Relaxed structures: SiC

A uniaxial stress strained SiC along [1-100]. Positive strain is tensile. The atoms and the rest of the lattice relaxed, so that the only stress is the imposed one.

SiC (R3m), relaxed in LDA (VASP):
{"group": "R3m", "cell": {"a": 3.067, "c": 82.77}, "sites": [["C", "3a", 0, 0, 0.0228], ["C", "3a", 0, 0, 0.1137], ["C", "3a", 0, 0, 0.2046], ["C", "3a", 0, 0, 0.2955], ["C", "3a", 0, 0, 0.4166], ["C", "3a", 0, 0, 0.4773], ["C", "3a", 0, 0, 0.5984], ["C", "3a", 0, 0, 0.6591], ["C", "3a", 0, 0, 0.7197], ["C", "3a", 0, 0, 0.8409], ["C", "3a", 0, 0, 0.9015], ["Si", "3a", 0, 0, 0], ["Si", "3a", 0, 0, 0.0909], ["Si", "3a", 0, 0, 0.1818], ["Si", "3a", 0, 0, 0.2727], ["Si", "3a", 0, 0, 0.3939], ["Si", "3a", 0, 0, 0.4546], ["Si", "3a", 0, 0, 0.5757], ["Si", "3a", 0, 0, 0.6363], ["Si", "3a", 0, 0, 0.697], ["Si", "3a", 0, 0, 0.8182], ["Si", "3a", 0, 0, 0.8788]]}

SiC (R3m), -1% uniaxial strain along [1-100], relaxed in LDA (VASP):
{"group": "Cm", "cell": {"a": 5.259, "b": 3.074, "c": 27.668, "beta": 93.66}, "sites": [["C", "2a", 0.0251, 0, 0.0683], ["C", "2a", 0.0981, 0.5, 0.7953], ["C", "2a", 0.1103, 0, 0.341], ["C", "2a", 0.1591, 0.5, 0.9772], ["C", "2a", 0.208, 0, 0.6137], ["C", "2a", 0.2201, 0.5, 0.1591], ["C", "2a", 0.2932, 0, 0.8865], ["C", "2a", 0.342, 0.5, 0.5226], ["C", "2a", 0.403, 0.5, 0.7045], ["C", "2a", 0.4152, 0, 0.2499], ["C", "2a", 0.4761, 0, 0.4318], ["Si", "2a", 0.0013, 0, 0.0001], ["Si", "2a", 0.0761, 0.5, 0.7272], ["Si", "2a", 0.0883, 0, 0.2728], ["Si", "2a", 0.1354, 0.5, 0.9091], ["Si", "2a", 0.1842, 0, 0.5455], ["Si", "2a", 0.1981, 0.5, 0.091], ["Si", "2a", 0.2712, 0, 0.8182], ["Si", "2a", 0.3183, 0.5, 0.4545], ["Si", "2a", 0.3811, 0.5, 0.6364], ["Si", "2a", 0.3932, 0, 0.1818], ["Si", "2a", 0.4524, 0, 0.3637]]}

SiC (R3m), -2% uniaxial strain along [1-100], relaxed in LDA (VASP):
{"group": "Cm", "cell": {"a": 5.206, "b": 3.082, "c": 27.688, "beta": 93.64}, "sites": [["C", "2a", 0.0251, 0.5, 0.5683], ["C", "2a", 0.0865, 0.5, 0.7502], ["C", "2a", 0.0953, 0, 0.2956], ["C", "2a", 0.1567, 0, 0.4775], ["C", "2a", 0.2093, 0.5, 0.1136], ["C", "2a", 0.2795, 0, 0.841], ["C", "2a", 0.2882, 0.5, 0.3863], ["C", "2a", 0.3409, 0, 0.0229], ["C", "2a", 0.3934, 0.5, 0.659], ["C", "2a", 0.4023, 0, 0.2047], ["C", "2a", 0.4724, 0.5, 0.9317], ["Si", "2a", 0.0498, 0.5, 0.6363], ["Si", "2a", 0.1076, 0.5, 0.8182], ["Si", "2a", 0.1164, 0, 0.3635], ["Si", "2a", 0.1815, 0, 0.5454], ["Si", "2a", 0.2304, 0.5, 0.1818], ["Si", "2a", 0.3006, 0, 0.909], ["Si", "2a", 0.3132, 0.5, 0.4545], ["Si", "2a", 0.3657, 0, 0.0909], ["Si", "2a", 0.4145, 0.5, 0.7272], ["Si", "2a", 0.4234, 0, 0.2727], ["Si", "2a", 0.4973, 0.5, 0.9999]]}

SiC (R3m), -3% uniaxial strain along [1-100], relaxed in LDA (VASP):
{"group": "Cm", "cell": {"a": 5.153, "b": 3.09, "c": 27.706, "beta": 93.63}, "sites": [["C", "2a", 0.0264, 0.5, 0.5683], ["C", "2a", 0.0882, 0.5, 0.7502], ["C", "2a", 0.0935, 0, 0.2956], ["C", "2a", 0.1554, 0, 0.4775], ["C", "2a", 0.212, 0.5, 0.1136], ["C", "2a", 0.279, 0, 0.841], ["C", "2a", 0.2842, 0.5, 0.3864], ["C", "2a", 0.3409, 0, 0.0229], ["C", "2a", 0.3974, 0.5, 0.6591], ["C", "2a", 0.4027, 0, 0.2048], ["C", "2a", 0.4696, 0.5, 0.9318], ["Si", "2a", 0.0523, 0.5, 0.6362], ["Si", "2a", 0.1085, 0.5, 0.8181], ["Si", "2a", 0.1138, 0, 0.3635], ["Si", "2a", 0.1813, 0, 0.5454], ["Si", "2a", 0.2322, 0.5, 0.1817], ["Si", "2a", 0.2993, 0, 0.9089], ["Si", "2a", 0.3103, 0.5, 0.4545], ["Si", "2a", 0.3668, 0, 0.0908], ["Si", "2a", 0.4176, 0.5, 0.7272], ["Si", "2a", 0.423, 0, 0.2727], ["Si", "2a", 0.4957, 0.5, 0.9999]]}

SiC (R3m), -3% uniaxial strain along [1-100], other dimensions held, relaxed in LDA (VASP):
{"group": "Cm", "cell": {"a": 5.153, "b": 3.067, "c": 27.643, "beta": 93.56}, "sites": [["C", "2a", 0.0289, 0, 0.0682], ["C", "2a", 0.0975, 0.5, 0.7952], ["C", "2a", 0.1048, 0, 0.3409], ["C", "2a", 0.1591, 0.5, 0.9771], ["C", "2a", 0.2137, 0, 0.6136], ["C", "2a", 0.2208, 0.5, 0.159], ["C", "2a", 0.2895, 0, 0.8863], ["C", "2a", 0.3439, 0.5, 0.5225], ["C", "2a", 0.4056, 0.5, 0.7044], ["C", "2a", 0.4128, 0, 0.2498], ["C", "2a", 0.4743, 0, 0.4317], ["Si", "2a", 0.0034, 0, 0.0002], ["Si", "2a", 0.0767, 0.5, 0.7273], ["Si", "2a", 0.084, 0, 0.2729], ["Si", "2a", 0.1338, 0.5, 0.9092], ["Si", "2a", 0.1882, 0, 0.5456], ["Si", "2a", 0.1999, 0.5, 0.0911], ["Si", "2a", 0.2688, 0, 0.8183], ["Si", "2a", 0.3186, 0.5, 0.4546], ["Si", "2a", 0.3847, 0.5, 0.6365], ["Si", "2a", 0.392, 0, 0.1819], ["Si", "2a", 0.4491, 0, 0.3638]]}
